CsZnBAsPO8 (P1)

CsZnBAsPO8 was built from CsZnBP2O8 (P-1) by replacing 50% of the P by As in an ordered pattern.

LDA: plane-wave DFT (VASP), gave the structure
PBE0@PBE: hybrid DFT (GPAW), at the LDA geometry

Computing times, on virtual CPUs of a shared server
Method | k-points | One run
LDA (VASP) | 3×3×3 | not given
r2SCAN (GPAW) | 3×3×3 | 29 min on 8 CPUs
PBE0@PBE (GPAW) | 2×2×2 | 7.2 min on 8 CPUs
One run is the wall time to compute the 26-atom cell from scratch, at fixed geometry with those k-points, plus any analysis of its bands, orbitals and charges, which differs between methods.

The formation energy's elemental references include orthorhombic P.

Property | LDA | PBE0@PBE
Band gap (eV) | 4.01 | 7.00
Formation energy (eV/atom) | −2.257 | n/a
Volume per atom (Å³) | 14.12 | n/a

In LDA the gap is nearly direct; the valence edge is mainly O p; the conduction edge is mainly O p, O s and As s. The machine-learned potential MACE-MPA-0 disagrees on the volume per atom, giving 15.93 Å³.

At 0 K, the machine-learned potential MACE-MPA-0 finds no imaginary vibration at the zone centre. Its LDA energy of mixing from CsZnBP2O8 and CsZnBAs2O8 in the P-1 structure is +4 meV/atom.

The crystal is triclinic (P1). Its primitive cell in POSCAR format:
CsZnBAsPO8
1.0
7.4956 0.1485 0.1473
-1.853 7.5477 -0.0622
-1.7464 -4.3556 6.4401
B O P As Zn Cs
2 16 2 2 2 2
Direct
0.6971 0.926 0.9309
0.3002 0.0806 0.0732
0.404 0.0115 0.1897
0.0971 0.2907 0.4885
0.4476 0.253 0.0871
0.7287 0.4229 0.0246
0.601 0.0268 0.8483
0.6072 0.8157 0.2931
0.9777 0.1226 0.7403
0.0226 0.8941 0.2424
0.9148 0.6854 0.4806
0.1716 0.1701 0.1717
0.5442 0.7466 0.9013
0.3997 0.1813 0.7299
0.1885 0.9042 0.8575
0.2362 0.5647 0.9696
0.7968 0.8141 0.8026
0.8241 0.083 0.1488
0.5464 0.2263 0.9262
0.0307 0.1017 0.2665
0.9705 0.8962 0.7198
0.444 0.7788 0.0848
0.2011 0.2977 0.7348
0.8136 0.708 0.252
0.2922 0.6533 0.4312
0.7422 0.3448 0.6046